Relaxed structures: YPd2Sn2

Films of YPd2Sn2 with (100) faces were cut to different thicknesses. Each has the bulk's composition, and bare surfaces. Indices refer to the conventional cell of the ordered crystal (P4/nmm). The in-plane lattice was held at the bulk's, and all atoms relaxed.

YPd2Sn2 (P4/nmm), relaxed in SG4 (VASP):
{"group": "P4/nmm", "origin": 2, "cell": {"a": 4.385, "c": 10.985}, "sites": [["Pd", "2a", 0.25, 0.75, 0], ["Pd", "2c", 0.25, 0.25, 0.363], ["Sn", "2b", 0.25, 0.75, 0.5], ["Sn", "2c", 0.25, 0.25, 0.1315], ["Y", "2c", 0.25, 0.25, 0.7602]]}

The (100) surface of YPd2Sn2 (P4/nmm), 4.4 Å film, relaxed in r2SCAN (our DFT code):
10
Lattice="4.4483 0 0 0 10.9195 0 0 0 15.1974" pbc="T T F"
Sn 0 1.094 5.93
Sn 2.224 5.091 6.626
Pd 2.224 10.747 6.659
Y 0 8.751 7.008
Pd 0 3.538 7.094
Pd 2.224 7.382 8.104
Y 2.224 2.168 8.19
Pd 0 0.172 8.538
Sn 0 5.829 8.572
Sn 2.224 9.826 9.268

The (100) surface of YPd2Sn2 (P4/nmm), 4.4 Å film, relaxed in PBEsol (our DFT code):
10
Lattice="4.3952 0 0 0 10.9431 0 0 0 15.1974" pbc="T T F"
Sn 0 1.141 5.954
Sn 2.198 5.044 6.654
Pd 2.198 10.774 6.663
Y 0 8.808 6.962
Pd 0 3.539 7.168
Pd 2.198 7.404 8.03
Y 2.198 2.135 8.236
Pd 0 0.169 8.534
Sn 0 5.899 8.544
Sn 2.198 9.803 9.243

The (100) surface of YPd2Sn2 (P4/nmm), 4.4 Å film, relaxed in SG4 (VASP):
10
Lattice="4.3849 0 0 0 10.985 0 0 0 15.1974" pbc="T T F"
Sn 0 1.144 5.955
Sn 2.192 5.082 6.651
Pd 2.192 10.816 6.665
Y 0 8.83 6.98
Pd 0 3.559 7.136
Pd 2.192 7.426 8.062
Y 2.192 2.155 8.218
Pd 0 0.169 8.533
Sn 0 5.903 8.547
Sn 2.192 9.841 9.243

The (100) surface of YPd2Sn2 (P4/nmm), 6.6 Å film, relaxed in r2SCAN (our DFT code):
15
Lattice="4.4483 0 0 0 10.9195 0 0 0 17.3948" pbc="T T F"
Sn 2.224 5.62 6.076
Pd 0 4.161 6.387
Sn 0 1.537 6.497
Pd 2.224 0.265 6.885
Y 0 7.905 6.867
Y 2.224 2.711 8.697
Sn 0 5.251 8.697
Pd 2.224 6.687 8.697
Sn 2.224 9.309 8.697
Pd 0 10.842 8.697
Pd 2.224 0.265 10.51
Y 0 7.905 10.528
Sn 0 1.537 10.897
Pd 0 4.161 11.008
Sn 2.224 5.62 11.319

The (100) surface of YPd2Sn2 (P4/nmm), 6.6 Å film, relaxed in PBEsol (our DFT code):
15
Lattice="4.3952 0 0 0 10.9431 0 0 0 17.3948" pbc="T T F"
Sn 2.198 5.632 6.095
Pd 0 4.166 6.392
Sn 0 1.564 6.531
Y 0 7.904 6.895
Pd 2.198 0.285 6.953
Y 2.198 2.75 8.697
Sn 0 5.252 8.697
Pd 2.198 6.694 8.697
Sn 2.198 9.3 8.697
Pd 0 10.836 8.697
Pd 2.198 0.285 10.442
Y 0 7.904 10.499
Sn 0 1.564 10.864
Pd 0 4.166 11.002
Sn 2.198 5.632 11.3

The (100) surface of YPd2Sn2 (P4/nmm), 6.6 Å film, relaxed in SG4 (VASP):
15
Lattice="4.3849 0 0 0 10.985 0 0 0 17.3948" pbc="T T F"
Sn 2.192 5.653 6.11
Pd 0 4.174 6.396
Sn 0 1.571 6.547
Pd 2.192 0.268 6.941
Y 0 7.944 6.889
Y 2.192 2.772 8.697
Sn 0 5.283 8.697
Pd 2.192 6.732 8.697
Sn 2.192 9.335 8.697
Pd 0 10.876 8.697
Pd 2.192 0.268 10.453
Y 0 7.944 10.506
Sn 0 1.571 10.848
Pd 0 4.174 10.999
Sn 2.192 5.653 11.285

The (100) surface of YPd2Sn2 (P4/nmm), 8.8 Å film, relaxed in r2SCAN (our DFT code):
20
Lattice="4.4483 0 0 0 10.9195 0 0 0 19.5922" pbc="T T F"
Sn 0 0.162 5.991
Sn 2.224 4.664 6.24
Pd 0 2.911 6.485
Pd 2.224 9.908 6.842
Y 0 7.865 7.202
Y 2.224 1.644 7.829
Pd 2.224 6.389 8.391
Sn 0 4.718 8.49
Pd 0 10.432 8.774
Sn 2.224 8.985 9.366
Sn 0 1.935 10.226
Pd 2.224 0.487 10.818
Sn 2.224 6.201 11.102
Pd 0 4.53 11.202
Y 0 9.275 11.763
Y 2.224 3.055 12.391
Pd 0 1.012 12.75
Pd 2.224 8.008 13.107
Sn 0 6.255 13.353
Sn 2.224 10.758 13.602

The (100) surface of YPd2Sn2 (P4/nmm), 8.8 Å film, relaxed in PBEsol (our DFT code):
20
Lattice="4.3952 0 0 0 10.9431 0 0 0 19.5922" pbc="T T F"
Sn 0 0.243 6.032
Sn 2.198 4.664 6.286
Pd 0 2.963 6.566
Pd 2.198 9.977 6.882
Y 0 7.952 7.195
Y 2.198 1.672 7.88
Pd 2.198 6.465 8.335
Sn 0 4.8 8.559
Pd 0 10.505 8.792
Sn 2.198 8.999 9.365
Sn 0 1.944 10.227
Pd 2.198 0.438 10.8
Sn 2.198 6.143 11.034
Pd 0 4.478 11.257
Y 0 9.271 11.712
Y 2.198 2.991 12.397
Pd 0 0.966 12.71
Pd 2.198 7.98 13.026
Sn 0 6.28 13.306
Sn 2.198 10.7 13.56

The (100) surface of YPd2Sn2 (P4/nmm), 8.8 Å film, relaxed in SG4 (VASP):
20
Lattice="4.3849 0 0 0 10.985 0 0 0 19.5922" pbc="T T F"
Sn 0 0.279 6.049
Sn 2.192 4.725 6.282
Pd 0 3.01 6.521
Pd 2.192 10.053 6.897
Y 0 7.998 7.191
Y 2.192 1.736 7.887
Pd 2.192 6.502 8.35
Sn 0 4.818 8.551
Pd 0 10.572 8.797
Sn 2.192 9.037 9.358
Sn 0 1.948 10.234
Pd 2.192 0.413 10.795
Sn 2.192 6.167 11.041
Pd 0 4.483 11.242
Y 0 9.249 11.705
Y 2.192 2.987 12.401
Pd 0 0.932 12.695
Pd 2.192 7.975 13.071
Sn 0 6.26 13.31
Sn 2.192 10.706 13.544
